NbWRe (Cmmm)

This crystal was built from W2Mo (Fmmm; itself made from W by substitution) by replacing Mo by Re, then making a 1 + 1 superlattice of W and Nb (100) planes.

r2SCAN: meta-GGA DFT (VASP), gave the structure
PBEsol: plane-wave DFT (VASP), relaxed for itself
MACE-MPA-0: machine-learned potential, relaxed for itself
LDA: plane-wave DFT (Quantum ESPRESSO), at the r2SCAN geometry

Computing times, on virtual CPUs of a shared Intel Xeon server
Method | k-points | One run
r2SCAN (VASP) | 11×8×8 | not given
PBEsol (VASP) | 11×8×8 | not given
LDA (Quantum ESPRESSO) | 11×8×8 | 4 min on 6 CPUs
TPSS (Quantum ESPRESSO) | 11×8×8 | 7.2 min on 8 CPUs
MACE-MPA-0 | n/a | under 1 s on 1 CPU
One run is the wall time to compute the 6-atom cell from scratch, at fixed geometry with those k-points, plus any analysis of its bands, orbitals and charges, which differs between methods.

The density of states is a broadened average over interpolated bands, and can be 20% or more from the value at the Fermi level itself.

The crystal is orthorhombic (Cmmm). Its primitive cell in JSON:
{"lattice_angstrom": [[0.0, 0.0, 3.1727], [4.5174, 0.0, 0.0], [2.2587, 6.75, 0.0]], "species": ["Re", "Re", "Nb", "Nb", "W", "W"], "fractional": [[0.0, 0.0, 0.0], [0.5, 0.5, 0.0], [0.0, 0.6645, 0.6711], [0.0, 0.3355, 0.3289], [0.5, 0.1627, 0.6745], [0.5, 0.8373, 0.3255]]}

Method | Formation energy (eV/atom) | Volume per atom (Å³) | Bulk modulus (GPa) | Density of states within 0.4 eV of E_F (states/eV per atom)
r2SCAN | −0.099 | 16.12 | n/a | 0.51
PBEsol | −0.066 | 15.84 | n/a | 0.56
MACE-MPA-0 | −0.063 | 16.32 | 355 | n/a
LDA | n/a | n/a | n/a | 0.58

It has no band gap in r2SCAN, and the states at the Fermi level are mainly Re d and W d.

At 0 K, MACE-MPA-0 finds no imaginary vibration in a supercell of 48 atoms.